Relaxed structures: ZrSe2

A uniaxial stress strained a sheet of ZrSe2 along a shortest lattice vector. Positive strain is tensile. The atoms and the rest of the lattice relaxed, so that the only stress is the imposed one.

A sheet of ZrSe2, -2.4% uniaxial strain along a shortest lattice vector, relaxed in PBEsol (Quantum ESPRESSO):
3
Lattice="3.6487 0 0 -1.8243 3.2533 0 0 0 16.197" pbc="T T F"
Se 0 2.153 6.504
Zr 0 0 8.099
Se 1.824 1.101 9.694

A sheet of ZrSe2, -2.4% uniaxial strain along a shortest lattice vector, relaxed in PBE (VASP):
3
Lattice="3.7098 0 0 -1.8549 3.3072 0 0 0 16.197" pbc="T T F"
Se 0 2.19 6.499
Zr 0 0 8.099
Se 1.855 1.117 9.698

A sheet of ZrSe2, -1.2% uniaxial strain along a shortest lattice vector, relaxed in PBEsol (Quantum ESPRESSO):
3
Lattice="3.6935 0 0 -1.8468 3.2454 0 0 0 16.197" pbc="T T F"
Se 0 2.155 6.512
Zr 0 0 8.099
Se 1.847 1.09 9.685

A sheet of ZrSe2, -1.2% uniaxial strain along a shortest lattice vector, relaxed in PBE (VASP):
3
Lattice="3.7555 0 0 -1.8777 3.2995 0 0 0 16.197" pbc="T T F"
Se 0 2.192 6.508
Zr 0 0 8.099
Se 1.878 1.107 9.69

A sheet of ZrSe2, +1.2% uniaxial strain along a shortest lattice vector, relaxed in PBEsol (Quantum ESPRESSO):
3
Lattice="3.7832 0 0 -1.8916 3.2295 0 0 0 16.197" pbc="T T F"
Se 0 2.161 6.528
Zr 0 0 8.099
Se 1.892 1.069 9.669

A sheet of ZrSe2, +1.2% uniaxial strain along a shortest lattice vector, relaxed in PBE (VASP):
3
Lattice="3.8467 0 0 -1.9233 3.2836 0 0 0 16.197" pbc="T T F"
Se 0 2.196 6.524
Zr 0 0 8.099
Se 1.923 1.087 9.673

A sheet of ZrSe2, +2.4% uniaxial strain along a shortest lattice vector, relaxed in PBEsol (Quantum ESPRESSO):
3
Lattice="3.8281 0 0 -1.914 3.2213 0 0 0 16.197" pbc="T T F"
Se 0 2.163 6.536
Zr 0 0 8.099
Se 1.914 1.058 9.661

A sheet of ZrSe2, +2.4% uniaxial strain along a shortest lattice vector, relaxed in PBE (VASP):
3
Lattice="3.8923 0 0 -1.9461 3.2754 0 0 0 16.197" pbc="T T F"
Se 0 2.198 6.532
Zr 0 0 8.099
Se 1.946 1.077 9.665

A sheet of ZrSe2, +2.4% uniaxial strain along a shortest lattice vector, other dimensions held, relaxed in PBEsol (Quantum ESPRESSO):
3
Lattice="3.8281 0 0 -1.914 3.2375 0 0 0 16.197" pbc="T T F"
Se 0 2.171 6.54
Zr 0 0 8.099
Se 1.914 1.066 9.657

A sheet of ZrSe2, +2.4% uniaxial strain along a shortest lattice vector, other dimensions held, relaxed in PBE (VASP):
3
Lattice="3.8923 0 0 -1.9461 3.2918 0 0 0 16.197" pbc="T T F"
Se 0 2.206 6.536
Zr 0 0 8.099
Se 1.946 1.085 9.661
